Triclinic Na2YKI5Br from first principles

Na2YKI5Br was derived from Na2YAgI6 (R3) by replacing 16.7% of the I by Br in an ordered pattern, then replacing Ag by K.

We optimised the atoms and lattice with plane-wave HSE06 in our DFT code. For comparison we relaxed it with r2SCAN (our DFT code) and the machine-learned potential PET-OMat-S.

Computing times, on virtual CPUs of a shared AMD EPYC server
Method | k-points | One run
HSE06 (our DFT code) | 2×2×2 | 69 s on 1 CPU
r2SCAN (our DFT code) | 4×4×4 | 3.1 min on 1 CPU
r2SCAN+D3(BJ)-ATM (our DFT code) | 4×4×4 | 1.7 min on 1 CPU
TM (VASP) | 4×4×4 | not given
revM06 (VASP) | 2×2×2 | not given
PET-OMat-S | n/a | under 1 s on 1 CPU
One run is the wall time to compute the 10-atom cell from scratch, at fixed geometry with those k-points, plus any analysis of its bands, orbitals and charges, which differs between methods. Semilocal runs correct the energies, forces and stresses of HSE06 (our DFT code) for a coarse k-mesh, and a single run's time leaves them out.

An atom moved by 0.9 Å as the cell relaxed, so its bonds may not be those that it was built with. Spin-orbit coupling is left out of the properties listed below, though the crystal holds I. The formation energy's elemental references include the Br2 molecule and the I2 molecule. The HSE06 k-mesh is coarse, which can put its gap about 0.05 eV off.

Band gap (eV): HSE06 gives 4.54, r2SCAN gives 3.88
Formation energy (eV/atom): HSE06 gives −1.669, r2SCAN gives −1.779, PET-OMat-S gives −1.557
Volume per atom (Å³): HSE06 gives 42.34, r2SCAN gives 41.30, PET-OMat-S gives 43.01
Bulk modulus (GPa): PET-OMat-S gives 8

In HSE06 the gap is indirect. revM06 typically makes a semiconductor's gap 1.3 eV too wide. The hybrid revM06 in the program VASP disagrees on the band gap, giving 6.24 eV.

At 0 K, HSE06 finds no imaginary vibration at the zone centre.

The crystal is triclinic, P1 (No. 1), with a = 8.028 Å, b = 8.035 Å, c = 8.664 Å, α = 66.0°, β = 63.7°, γ = 60.6°. Its sites are Na (0.995, 0.976, 0.011), (0.466, 0.487, 0.573); Y (0.821, 0.816, 0.557); K (0.185, 0.175, 0.459); Br (0.050, 0.787, 0.742); I (0.758, 0.433, 0.775), (0.418, 0.058, 0.780), (0.840, 0.209, 0.309), (0.223, 0.626, 0.300), (0.641, 0.827, 0.306).